Co5Ni (P2/m)

The starting structure is that of Co (Fm-3m), with 1/6 of the Co replaced by Ni in one ordered arrangement.

How was it computed?
PBEsol: plane-wave DFT (VASP), gave the structure
SevenNet-l3i5: machine-learned potential, relaxed for itself

Computing times, on virtual CPUs of a shared AMD EPYC server
Method | k-points | One run
PBEsol (VASP) | 8×15×6 | 2.6 min on 6 CPUs
SevenNet-l3i5 | n/a | under 1 s on 1 CPU
One run is the wall time to compute the 6-atom cell from scratch, at fixed geometry with those k-points, plus any analysis of its bands, orbitals and charges, which differs between methods.

The density of states is a broadened average over interpolated bands, and can be 20% or more from the value at the Fermi level itself. Bulk Co5Ni was computed with parallel spins. At its relaxed geometry under PBEsol, one antiparallel start ends about 145 meV per magnetic atom higher, and no other order was tried.

Where are the atoms?
{"space_group": "P2/m (No. 10)", "abc_angstrom": [4.252, 2.442, 5.995], "angles": [90, 90.26, 90], "sites": [["Co", "2m", 0.3326, 0, 0.3343], ["Co", "2n", 0.1687, 0.5, 0.6648], ["Co", "1e", 0.5, 0.5, 0], ["Ni", "1a", 0, 0, 0]]}

What does the calculation predict?
Formation energy (eV/atom): PBEsol gives 0.013, SevenNet-l3i5 gives −0.016
Spin moment per atom (μB): PBEsol gives 1.46
Volume per atom (Å³): PBEsol gives 10.37, SevenNet-l3i5 gives 10.86
Bulk modulus (GPa): SevenNet-l3i5 gives 136
Density of states at E_F (states/eV per atom): PBEsol gives 1.09

It has no band gap in PBEsol, and the states at the Fermi level are mainly Co d. The force field MEAM disagrees on the bulk modulus, giving 206 GPa.

What is known of its stability?
At 0 K, SevenNet-l3i5 finds no imaginary vibration in a supercell of 48 atoms.